Relaxed structures: RuFe2Ni3

In RuFe2Ni3, a fraction x of the Ni atoms was replaced by Co. Every composition used one cell of 12 atoms with 6 of these sites, and the atoms and the lattice relaxed.

RuFe2Co2Ni (I4mm), spin-polarized, relaxed in PBEsol (VASP):
{"group": "I4mm", "cell": {"a": 3.579, "c": 20.725}, "sites": [["Co", "2a", 0, 0, 0.0862], ["Co", "2a", 0, 0, 0.2499], ["Co", "2a", 0, 0, 0.5858], ["Co", "2a", 0, 0, 0.9131], ["Fe", "4b", 0, 0.5, 0.1685], ["Fe", "4b", 0, 0.5, 0.331], ["Ni", "2a", 0, 0, 0.4138], ["Ni", "2a", 0, 0, 0.7496], ["Ru", "4b", 0, 0.5, 0.0013]]}

RuFe2Co3 (P4/mmm), spin-polarized, relaxed in PBEsol (VASP):
{"group": "P4/mmm", "cell": {"a": 2.726, "c": 9.07}, "sites": [["Co", "1d", 0.5, 0.5, 0.5], ["Co", "2h", 0.5, 0.5, 0.1846], ["Fe", "2g", 0, 0, 0.3409], ["Ru", "1a", 0, 0, 0]]}
